Tetragonal PtCuAl from first principles

The starting structure is that of Al2Cu (I4/mmm), with half of the Al replaced by Pt in one ordered arrangement.

How was it computed?
We optimised the atoms and lattice with plane-wave PBE in VASP, keeping the symmetry. For comparison we relaxed it with the machine-learned potential PET-MAD-S 1.6.

Computing times, on virtual CPUs of a shared server
Method | k-points | One run
PBE (VASP) | 12×12×12 | 58 s on 1 CPU
TPSS (VASP) | 12×12×12 | 7.2 min on 1 CPU
PET-MAD-S 1.6 | n/a | under 1 s on 1 CPU
One run is the wall time to compute the 3-atom cell from scratch, at fixed geometry with those k-points, plus any analysis of its bands, orbitals and charges, which differs between methods.

A machine-learned potential finds that this structure, once disturbed, distorts and gains at least 360 meV per atom. The density of states is a broadened average over interpolated bands, and can be 20% or more from the value at the Fermi level itself. The Fermi velocity is from interpolated bands, which at times puts it 10 to 20% too low.

Where are the atoms?
Tetragonal, I-4m2 (No. 119), with a = 4.142 Å, c = 5.582 Å
Al 2c (0, 1/2, 1/4)
Cu 2b (0, 0, 1/2)
Pt 2d (1/2, 0, 1/4)

What is known of its stability?
At 0 K, PET-MAD-S 1.6 finds it unstable against strain.

What does the calculation predict?
Property | Method and value
Formation energy (eV/atom) | PBE gives −0.276, PET-MAD-S 1.6 gives −0.321
Volume per atom (Å³) | PBE gives 15.96, PET-MAD-S 1.6 gives 15.67
Density of states at E_F (states/eV per atom) | PBE gives 0.41
Mean Fermi velocity (10⁵ m/s) | PBE gives 8.9

It has no band gap in PBE.